Relaxed structures: CdZnSe2

Films of CdZnSe2 with (010) faces were cut to different thicknesses. Each has the bulk's composition, and bare surfaces. Indices refer to the conventional cell of the ordered crystal (Cm). The in-plane lattice was held at the bulk's, and all atoms relaxed.

CdZnSe2 (Cm), relaxed in PBE (SIESTA):
{"group": "Cm", "cell": {"a": 15.707, "b": 4.243, "c": 7.387, "beta": 117.68}, "sites": [["Cd", "2a", 0.0045, 0.5, 0.1742], ["Cd", "2a", 0.2452, 0.5, 0.0781], ["Se", "2a", 0.0528, 0.5, 0.8704], ["Se", "2a", 0.0715, 0, 0.4217], ["Se", "2a", 0.3125, 0, 0.9673], ["Se", "2a", 0.3129, 0.5, 0.4885], ["Zn", "2a", 0.2544, 0, 0.5895], ["Zn", "2a", 0.4962, 0.5, 0.6603]]}

The (010) surface of CdZnSe2 (Cm), 4.1 Å film, relaxed in PBE (SIESTA):
16
Lattice="13.9115 0.0225 0 -0.0606 7.3869 0 0 0 15.0641" pbc="T T F"
Se 11.265 6.306 6.026
Se 1.02 1.312 6.068
Se 7.922 1.097 6.446
Se 4.522 6.114 6.498
Cd 13.726 6.522 6.977
Zn 10.303 0.88 7.105
Cd 3.335 0.931 7.286
Zn 6.788 6.481 7.423
Zn 13.774 2.799 7.641
Cd 10.261 4.636 7.778
Zn 3.317 4.562 7.959
Cd 6.8 2.817 8.087
Se 11.508 2.432 8.566
Se 0.936 4.78 8.618
Se 4.339 2.602 9.038
Se 7.946 5.017 8.996

The (010) surface of CdZnSe2 (Cm), 6.2 Å film, relaxed in PBE (SIESTA):
24
Lattice="13.9115 0.0225 0 -0.0606 7.3869 0 0 0 17.1281" pbc="T T F"
Se 11.198 6.004 6.188
Se 7.934 1.249 6.252
Se 0.797 1.549 6.292
Se 4.404 6.027 6.351
Cd 3.297 0.947 6.811
Cd 13.678 6.57 6.821
Zn 10.24 0.722 6.914
Zn 6.729 6.58 6.917
Se 11.389 2.257 8.564
Zn 0.171 2.4 8.564
Cd 7.14 2.381 8.564
Se 4.424 2.63 8.564
Se 1.016 4.901 8.564
Cd 10.57 4.912 8.564
Se 7.813 5.039 8.564
Zn 3.651 5.09 8.564
Zn 10.24 0.722 10.214
Zn 6.729 6.58 10.211
Cd 3.297 0.947 10.317
Cd 13.678 6.57 10.307
Se 0.797 1.549 10.836
Se 4.404 6.027 10.777
Se 7.934 1.249 10.876
Se 11.198 6.004 10.94

The (010) surface of CdZnSe2 (Cm), 8.3 Å film, relaxed in PBE (SIESTA):
32
Lattice="13.9115 0.0225 0 -0.0606 7.3869 0 0 0 19.1922" pbc="T T F"
Se 11.18 6.143 6.041
Se 7.9 1.194 6.24
Se 0.813 1.481 6.17
Se 4.411 6.019 6.384
Cd 13.631 6.578 6.876
Zn 10.214 0.78 6.96
Cd 3.235 0.878 6.965
Zn 6.694 6.582 7.077
Zn 0.081 2.447 8.329
Cd 10.477 4.942 8.298
Cd 7.08 2.425 8.444
Se 11.376 2.372 8.515
Se 0.996 4.85 8.494
Zn 3.591 4.971 8.483
Se 4.389 2.564 8.665
Se 7.784 5.038 8.696
Se 0.858 1.333 10.496
Se 11.314 6.269 10.528
Se 7.982 1.168 10.698
Zn 10.577 1.289 10.709
Cd 0.094 6.107 10.748
Se 4.389 6.054 10.677
Cd 3.551 1.237 10.894
Zn 7.006 6.152 10.863
Zn 13.68 2.9 12.115
Zn 3.228 4.462 12.232
Cd 10.16 4.583 12.227
Cd 6.706 2.873 12.316
Se 11.397 2.337 12.808
Se 0.914 4.876 12.952
Se 7.739 5.186 13.022
Se 4.255 2.438 13.151

The (010) surface of CdZnSe2 (Cm), 10.3 Å film, relaxed in PBE (SIESTA):
40
Lattice="13.9115 0.0225 0 -0.0606 7.3869 0 0 0 21.2562" pbc="T T F"
Se 11.139 6.071 6.094
Se 7.915 1.229 6.185
Se 0.727 1.494 6.24
Se 4.382 6.037 6.327
Cd 3.19 0.887 6.846
Zn 10.198 0.744 6.947
Cd 13.588 6.558 6.867
Zn 6.676 6.62 6.957
Zn 0.047 2.424 8.45
Cd 7.083 2.428 8.415
Se 1 4.825 8.44
Cd 10.464 4.919 8.399
Se 11.356 2.336 8.521
Se 4.394 2.621 8.456
Zn 3.586 5.018 8.466
Se 7.76 5.041 8.549
Se 7.986 1.145 10.628
Zn 10.553 1.193 10.628
Cd 3.536 1.335 10.628
Se 0.829 1.355 10.628
Cd 0.118 6.105 10.628
Se 4.371 6.143 10.628
Zn 6.944 6.178 10.628
Se 11.327 6.191 10.628
Se 11.356 2.336 12.736
Se 7.76 5.041 12.708
Zn 0.047 2.424 12.807
Cd 7.083 2.428 12.841
Se 4.394 2.621 12.801
Se 1 4.825 12.816
Zn 3.586 5.018 12.79
Cd 10.464 4.919 12.858
Zn 10.198 0.744 14.309
Zn 6.676 6.62 14.299
Cd 3.19 0.887 14.41
Cd 13.588 6.558 14.39
Se 4.382 6.037 14.93
Se 0.727 1.494 15.016
Se 7.915 1.229 15.072
Se 11.139 6.071 15.162
